Relaxed structures: ReB2

In ReB2, one Re atom in 8 was replaced by Ti, Fe or W. All runs used one cell of 24 atoms, in which the atoms and the lattice relaxed.

ReB2 (P63/mmc), relaxed in r2SCAN+SOC:
{"group": "P6_3/mmc", "cell": {"a": 2.904, "c": 7.454}, "sites": [["B", "4f", "1/3", "2/3", 0.548], ["Re", "2c", "1/3", "2/3", 0.25]]}

Ti substituting for Re in ReB2 (P63/mmc), 1 in 8, relaxed in PBE:
{"group": "P-6m2", "cell": {"a": 5.815, "c": 7.542}, "sites": [["B", "2g", 0, 0, 0.207], ["B", "2h", "1/3", "2/3", 0.3], ["B", "6n", 0.3355, 0.1678, 0.2924], ["B", "6n", 0.5003, 0.0007, 0.2025], ["Re", "1c", "1/3", "2/3", 0], ["Re", "3j", 0.3356, 0.1678, 0], ["Re", "3k", 0.0014, 0.5007, 0.5], ["Ti", "1b", 0, 0, 0.5]]}

Ti substituting for Re in ReB2 (P63/mmc), 1 in 8, relaxed in r2SCAN+SOC:
{"group": "P-6m2", "cell": {"a": 5.8, "c": 7.509}, "sites": [["B", "2g", 0, 0, 0.2071], ["B", "2h", "1/3", "2/3", 0.3004], ["B", "6n", 0.3358, 0.1679, 0.2923], ["B", "6n", 0.5004, 0.0007, 0.2023], ["Re", "1c", "1/3", "2/3", 0], ["Re", "3j", 0.3357, 0.1678, 0], ["Re", "3k", 0.0015, 0.5008, 0.5], ["Ti", "1b", 0, 0, 0.5]]}

Fe substituting for Re in ReB2 (P63/mmc), 1 in 8, relaxed in PBE:
{"group": "P-6m2", "cell": {"a": 5.796, "c": 7.431}, "sites": [["B", "2g", 0, 0, 0.2094], ["B", "2h", "1/3", "2/3", 0.2989], ["B", "6n", 0.0007, 0.5003, 0.2019], ["B", "6n", 0.332, 0.166, 0.3], ["Fe", "1b", 0, 0, 0.5], ["Re", "1c", "1/3", "2/3", 0], ["Re", "3j", 0.3304, 0.1652, 0], ["Re", "3k", 0.5006, 0.0012, 0.5]]}

Fe substituting for Re in ReB2 (P63/mmc), 1 in 8, relaxed in r2SCAN+SOC:
{"group": "P-6m2", "cell": {"a": 5.779, "c": 7.395}, "sites": [["B", "2g", 0, 0, 0.2092], ["B", "2h", "1/3", "2/3", 0.2991], ["B", "6n", 0.0007, 0.5004, 0.2016], ["B", "6n", 0.3318, 0.1659, 0.3003], ["Fe", "1b", 0, 0, 0.5], ["Re", "1c", "1/3", "2/3", 0], ["Re", "3j", 0.3303, 0.1652, 0], ["Re", "3k", 0.5006, 0.0012, 0.5]]}

W substituting for Re in ReB2 (P63/mmc), 1 in 8, relaxed in PBE:
{"group": "P-6m2", "cell": {"a": 5.825, "c": 7.528}, "sites": [["B", "2g", 0, 0, 0.203], ["B", "2h", "1/3", "2/3", 0.2987], ["B", "6n", 0.3344, 0.1672, 0.295], ["B", "6n", 0.5001, 0.0003, 0.2024], ["Re", "1c", "1/3", "2/3", 0], ["Re", "3j", 0.3353, 0.1676, 0], ["Re", "3k", 0.0012, 0.5006, 0.5], ["W", "1b", 0, 0, 0.5]]}

W substituting for Re in ReB2 (P63/mmc), 1 in 8, relaxed in r2SCAN+SOC:
{"group": "P-6m2", "cell": {"a": 5.809, "c": 7.492}, "sites": [["B", "2g", 0, 0, 0.2029], ["B", "2h", "1/3", "2/3", 0.299], ["B", "6n", 0.3343, 0.1671, 0.2952], ["B", "6n", 0.5002, 0.0004, 0.2022], ["Re", "1c", "1/3", "2/3", 0], ["Re", "3j", 0.3354, 0.1677, 0], ["Re", "3k", 0.0011, 0.5006, 0.5], ["W", "1b", 0, 0, 0.5]]}
